Relaxed structures: W3SnSSe7

Biaxial strain was applied to W3SnSSe7 in the (0001) plane. Positive strain is tensile. The atoms and the rest of the lattice relaxed, so that the only stress is the imposed one.

W3SnSSe7 (P3m1), -0.8% biaxial strain in the (0001) plane, relaxed in PBE+D3(BJ) (GPAW):
{"group": "P3m1", "cell": {"a": 3.276, "c": 26.22}, "sites": [["S", "1a", 0, 0, 0.1787], ["Se", "1a", 0, 0, 0.0561], ["Se", "1a", 0, 0, 0.5684], ["Se", "1a", 0, 0, 0.697], ["Se", "1c", "2/3", "1/3", 0.2938], ["Se", "1c", "2/3", "1/3", 0.4511], ["Se", "1c", "2/3", "1/3", 0.8121], ["Se", "1c", "2/3", "1/3", 0.9407], ["Sn", "1a", 0, 0, 0.3723], ["W", "1a", 0, 0, 0.8764], ["W", "1c", "2/3", "1/3", 0.1208], ["W", "1c", "2/3", "1/3", 0.6327]]}

W3SnSSe7 (P3m1), -1.6% biaxial strain in the (0001) plane, relaxed in PBE+D3(BJ) (GPAW):
{"group": "P3m1", "cell": {"a": 3.249, "c": 26.297}, "sites": [["S", "1a", 0, 0, 0.1791], ["Se", "1a", 0, 0, 0.056], ["Se", "1a", 0, 0, 0.568], ["Se", "1a", 0, 0, 0.697], ["Se", "1c", "2/3", "1/3", 0.2937], ["Se", "1c", "2/3", "1/3", 0.4513], ["Se", "1c", "2/3", "1/3", 0.8119], ["Se", "1c", "2/3", "1/3", 0.9409], ["Sn", "1a", 0, 0, 0.3724], ["W", "1a", 0, 0, 0.8764], ["W", "1c", "2/3", "1/3", 0.1209], ["W", "1c", "2/3", "1/3", 0.6325]]}

W3SnSSe7 (P3m1), -2.4% biaxial strain in the (0001) plane, relaxed in PBE+D3(BJ) (GPAW):
{"group": "P3m1", "cell": {"a": 3.223, "c": 26.992}, "sites": [["S", "1a", 0, 0, 0.1722], ["Se", "1a", 0, 0, 0.0516], ["Se", "1a", 0, 0, 0.5749], ["Se", "1a", 0, 0, 0.7014], ["Se", "1c", "2/3", "1/3", 0.2845], ["Se", "1c", "2/3", "1/3", 0.4609], ["Se", "1c", "2/3", "1/3", 0.8131], ["Se", "1c", "2/3", "1/3", 0.9395], ["Sn", "1a", 0, 0, 0.3723], ["W", "1a", 0, 0, 0.8763], ["W", "1c", "2/3", "1/3", 0.1152], ["W", "1c", "2/3", "1/3", 0.6381]]}

W3SnSSe7 (P3m1), -2.4% biaxial strain in the (0001) plane, other dimensions held, relaxed in PBE+D3(BJ) (GPAW):
{"group": "P3m1", "cell": {"a": 3.223, "c": 26.148}, "sites": [["S", "1a", 0, 0, 0.1798], ["Se", "1a", 0, 0, 0.0554], ["Se", "1a", 0, 0, 0.5672], ["Se", "1a", 0, 0, 0.6977], ["Se", "1c", "2/3", "1/3", 0.2922], ["Se", "1c", "2/3", "1/3", 0.4528], ["Se", "1c", "2/3", "1/3", 0.8112], ["Se", "1c", "2/3", "1/3", 0.9416], ["Sn", "1a", 0, 0, 0.3723], ["W", "1a", 0, 0, 0.8764], ["W", "1c", "2/3", "1/3", 0.121], ["W", "1c", "2/3", "1/3", 0.6324]]}
